Relaxed structures: PdNi2B

In PdNi2B, every Ni atom was replaced by Mn, Fe or Co. Each began in the structure of PdNi2B, and the atoms and the lattice relaxed within its symmetry.

PdNi2B (Cmcm), relaxed in PBEsol (VASP):
{"group": "Cmcm", "cell": {"a": 2.955, "b": 8.249, "c": 6.658}, "sites": [["B", "4c", 0, 0.2733, 0.75], ["Ni", "8f", 0, 0.146, 0.0652], ["Pd", "4c", 0, 0.4309, 0.25]]}

PdNi2B (Cmcm), relaxed in GAM (VASP):
{"group": "Cmcm", "cell": {"a": 2.949, "b": 8.385, "c": 6.638}, "sites": [["B", "4c", 0, 0.2663, 0.25], ["Ni", "8f", 0, 0.1482, 0.5625], ["Pd", "4c", 0, 0.4347, 0.75]]}

PdFe2B (Cmcm), spin-polarized, relaxed in GAM (VASP):
{"group": "Cmcm", "cell": {"a": 3.011, "b": 8.512, "c": 6.789}, "sites": [["B", "4c", 0, 0.2598, 0.25], ["Fe", "8f", 0, 0.1488, 0.5591], ["Pd", "4c", 0, 0.4373, 0.75]]}

PdCo2B (Cmcm), spin-polarized, relaxed in GAM (VASP) (doubtful):
{"group": "Cmcm", "cell": {"a": 2.905, "b": 8.412, "c": 6.792}, "sites": [["B", "4c", 0, 0.2664, 0.25], ["Co", "8f", 0, 0.1457, 0.562], ["Pd", "4c", 0, 0.4323, 0.75]]}

PdCo2B (Cmcm), spin-polarized, relaxed in r2SCAN (GPAW) (doubtful):
{"group": "Cmcm", "cell": {"a": 2.906, "b": 8.374, "c": 6.875}, "sites": [["B", "4c", 0, 0.2749, 0.25], ["Co", "8f", 0, 0.1436, 0.565], ["Pd", "4c", 0, 0.4265, 0.75]]}
